Relaxed structures: Li2MgBr4

Shear strain was applied to Li2MgBr4 between [100] and [001]. The strain is the decrease of the right angle between them, in hundredths of a radian. Only the atoms relaxed in the strained cells.

Li2MgBr4 (Cmmm), relaxed in rVV10 (our DFT code):
{"group": "Cmmm", "cell": {"a": 7.736, "b": 10.991, "c": 3.872}, "sites": [["Br", "4g", 0.2437, 0.5, 0], ["Br", "4j", 0, 0.2551, 0.5], ["Li", "4e", 0.25, 0.25, 0], ["Mg", "2c", 0, 0.5, 0.5]]}

Li2MgBr4 (Cmmm), relaxed in vdW-DF3-opt1 (Quantum ESPRESSO):
{"group": "Cmmm", "cell": {"a": 7.66, "b": 10.863, "c": 3.823}, "sites": [["Br", "4g", 0.2433, 0.5, 0], ["Br", "4j", 0, 0.2551, 0.5], ["Li", "4e", 0.25, 0.25, 0], ["Mg", "2c", 0, 0.5, 0.5]]}

Li2MgBr4 (Cmmm), relaxed in LAK (VASP):
{"group": "Cmmm", "cell": {"a": 7.798, "b": 11.071, "c": 3.883}, "sites": [["Br", "4g", 0.2388, 0.5, 0], ["Br", "4j", 0, 0.2583, 0.5], ["Li", "4e", 0.25, 0.25, 0], ["Mg", "2c", 0, 0.5, 0.5]]}

Li2MgBr4 (Cmmm), relaxed in PBE0 (our DFT code):
{"group": "Cmmm", "cell": {"a": 7.819, "b": 11.04, "c": 3.861}, "sites": [["Br", "4g", 0.2368, 0.5, 0], ["Br", "4j", 0, 0.2587, 0.5], ["Li", "4e", 0.25, 0.25, 0], ["Mg", "2c", 0, 0.5, 0.5]]}

Li2MgBr4 (Cmmm), +0.75% shear strain between [100] and [001], relaxed in HSE06 (our DFT code):
{"group": "C2/m", "cell": {"a": 7.825, "b": 11.05, "c": 3.863, "beta": 90.43}, "sites": [["Br", "4h", 0, 0.2589, 0.5], ["Br", "4i", 0.2365, 0.5, 0.0028], ["Li", "4e", 0.25, 0.25, 0], ["Mg", "2d", 0, 0.5, 0.5]]}

Li2MgBr4 (Cmmm), +0.75% shear strain between [100] and [001], relaxed in PBEsol (VASP):
{"group": "C2/m", "cell": {"a": 7.704, "b": 10.889, "c": 3.821, "beta": 90.43}, "sites": [["Br", "4h", 0, 0.2562, 0.5], ["Br", "4i", 0.2409, 0.5, 0.0028], ["Li", "4e", 0.25, 0.25, 0], ["Mg", "2d", 0, 0.5, 0.5]]}

Li2MgBr4 (Cmmm), +0.75% shear strain between [100] and [001], relaxed in r2SCAN (our DFT code):
{"group": "C2/m", "cell": {"a": 7.793, "b": 11.024, "c": 3.863, "beta": 90.43}, "sites": [["Br", "4h", 0, 0.2579, 0.5], ["Br", "4i", 0.2384, 0.5, 0.0027], ["Li", "4e", 0.25, 0.25, 0], ["Mg", "2d", 0, 0.5, 0.5]]}

Li2MgBr4 (Cmmm), +0.75% shear strain between [100] and [001], relaxed in rVV10 (our DFT code):
{"group": "C2/m", "cell": {"a": 7.736, "b": 10.991, "c": 3.872, "beta": 90.43}, "sites": [["Br", "4h", 0, 0.2551, 0.5], ["Br", "4i", 0.2437, 0.5, 0.0027], ["Li", "4e", 0.25, 0.25, 0], ["Mg", "2d", 0, 0.5, 0.5]]}

Li2MgBr4 (Cmmm), +0.75% shear strain between [100] and [001], relaxed in LAK (VASP):
{"group": "C2/m", "cell": {"a": 7.797, "b": 11.071, "c": 3.883, "beta": 90.43}, "sites": [["Br", "4h", 0, 0.2583, 0.5], ["Br", "4i", 0.2388, 0.5, 0.0026], ["Li", "4e", 0.25, 0.25, 0], ["Mg", "2d", 0, 0.5, 0.5]]}

Li2MgBr4 (Cmmm), +0.75% shear strain between [100] and [001], relaxed in PBE0 (our DFT code):
{"group": "C2/m", "cell": {"a": 7.818, "b": 11.042, "c": 3.861, "beta": 90.43}, "sites": [["Br", "4h", 0, 0.2587, 0.5], ["Br", "4i", 0.2369, 0.5, 0.0028], ["Li", "4e", 0.25, 0.25, 0], ["Mg", "2d", 0, 0.5, 0.5]]}

Li2MgBr4 (Cmmm), +1.5% shear strain between [100] and [001], relaxed in HSE06 (our DFT code):
{"group": "C2/m", "cell": {"a": 7.825, "b": 11.05, "c": 3.863, "beta": 90.86}, "sites": [["Br", "4h", 0, 0.2589, 0.5], ["Br", "4i", 0.2365, 0.5, 0.0055], ["Li", "4e", 0.25, 0.25, 0], ["Mg", "2d", 0, 0.5, 0.5]]}

Li2MgBr4 (Cmmm), +1.5% shear strain between [100] and [001], relaxed in PBEsol (VASP):
{"group": "C2/m", "cell": {"a": 7.704, "b": 10.889, "c": 3.821, "beta": 90.86}, "sites": [["Br", "4h", 0, 0.2562, 0.5], ["Br", "4i", 0.2409, 0.5, 0.0057], ["Li", "4e", 0.25, 0.25, 0], ["Mg", "2d", 0, 0.5, 0.5]]}

Li2MgBr4 (Cmmm), +1.5% shear strain between [100] and [001], relaxed in r2SCAN (our DFT code):
{"group": "C2/m", "cell": {"a": 7.793, "b": 11.024, "c": 3.863, "beta": 90.86}, "sites": [["Br", "4h", 0, 0.2579, 0.5], ["Br", "4i", 0.2384, 0.5, 0.0054], ["Li", "4e", 0.25, 0.25, 0], ["Mg", "2d", 0, 0.5, 0.5]]}

Li2MgBr4 (Cmmm), +1.5% shear strain between [100] and [001], relaxed in rVV10 (our DFT code):
{"group": "C2/m", "cell": {"a": 7.736, "b": 10.991, "c": 3.872, "beta": 90.86}, "sites": [["Br", "4h", 0, 0.2551, 0.5], ["Br", "4i", 0.2437, 0.5, 0.0054], ["Li", "4e", 0.25, 0.25, 0], ["Mg", "2d", 0, 0.5, 0.5]]}

Li2MgBr4 (Cmmm), +1.5% shear strain between [100] and [001], relaxed in LAK (VASP):
{"group": "C2/m", "cell": {"a": 7.798, "b": 11.071, "c": 3.883, "beta": 90.86}, "sites": [["Br", "4h", 0, 0.2583, 0.5], ["Br", "4i", 0.2389, 0.5, 0.0052], ["Li", "4e", 0.25, 0.25, 0], ["Mg", "2d", 0, 0.5, 0.5]]}

Li2MgBr4 (Cmmm), +1.5% shear strain between [100] and [001], relaxed in PBE0 (our DFT code):
{"group": "C2/m", "cell": {"a": 7.818, "b": 11.042, "c": 3.861, "beta": 90.86}, "sites": [["Br", "4h", 0, 0.2587, 0.5], ["Br", "4i", 0.2369, 0.5, 0.0055], ["Li", "4e", 0.25, 0.25, 0], ["Mg", "2d", 0, 0.5, 0.5]]}

Li2MgBr4 (Cmmm), +2.25% shear strain between [100] and [001], relaxed in HSE06 (our DFT code):
{"group": "C2/m", "cell": {"a": 7.826, "b": 11.05, "c": 3.863, "beta": 91.29}, "sites": [["Br", "4h", 0, 0.2589, 0.5], ["Br", "4i", 0.2366, 0.5, 0.0083], ["Li", "4e", 0.25, 0.25, 0], ["Mg", "2d", 0, 0.5, 0.5]]}

Li2MgBr4 (Cmmm), +2.25% shear strain between [100] and [001], relaxed in PBEsol (VASP):
{"group": "C2/m", "cell": {"a": 7.705, "b": 10.889, "c": 3.821, "beta": 91.29}, "sites": [["Br", "4h", 0, 0.2562, 0.5], ["Br", "4i", 0.2409, 0.5, 0.0086], ["Li", "4e", 0.25, 0.25, 0], ["Mg", "2d", 0, 0.5, 0.5]]}

Li2MgBr4 (Cmmm), +2.25% shear strain between [100] and [001], relaxed in r2SCAN (our DFT code):
{"group": "C2/m", "cell": {"a": 7.793, "b": 11.024, "c": 3.864, "beta": 91.29}, "sites": [["Br", "4h", 0, 0.2579, 0.5], ["Br", "4i", 0.2385, 0.5, 0.0082], ["Li", "4e", 0.25, 0.25, 0], ["Mg", "2d", 0, 0.5, 0.5]]}

Li2MgBr4 (Cmmm), +2.25% shear strain between [100] and [001], relaxed in rVV10 (our DFT code):
{"group": "C2/m", "cell": {"a": 7.737, "b": 10.991, "c": 3.872, "beta": 91.29}, "sites": [["Br", "4h", 0, 0.2551, 0.5], ["Br", "4i", 0.2437, 0.5, 0.0081], ["Li", "4e", 0.25, 0.25, 0], ["Mg", "2d", 0, 0.5, 0.5]]}

Li2MgBr4 (Cmmm), +2.25% shear strain between [100] and [001], relaxed in vdW-DF3-opt1 (Quantum ESPRESSO):
{"group": "C2/m", "cell": {"a": 7.66, "b": 10.863, "c": 3.823, "beta": 91.29}, "sites": [["Br", "4h", 0, 0.2552, 0.5], ["Br", "4i", 0.2434, 0.5, 0.0083], ["Li", "4e", 0.25, 0.25, 0], ["Mg", "2d", 0, 0.5, 0.5]]}

Li2MgBr4 (Cmmm), +2.25% shear strain between [100] and [001], relaxed in LAK (VASP):
{"group": "C2/m", "cell": {"a": 7.798, "b": 11.071, "c": 3.883, "beta": 91.29}, "sites": [["Br", "4h", 0, 0.2584, 0.5], ["Br", "4i", 0.2389, 0.5, 0.0079], ["Li", "4e", 0.25, 0.25, 0], ["Mg", "2d", 0, 0.5, 0.5]]}

Li2MgBr4 (Cmmm), +2.25% shear strain between [100] and [001], relaxed in PBE0 (our DFT code):
{"group": "C2/m", "cell": {"a": 7.818, "b": 11.042, "c": 3.861, "beta": 91.29}, "sites": [["Br", "4h", 0, 0.2587, 0.5], ["Br", "4i", 0.2369, 0.5, 0.0083], ["Li", "4e", 0.25, 0.25, 0], ["Mg", "2d", 0, 0.5, 0.5]]}
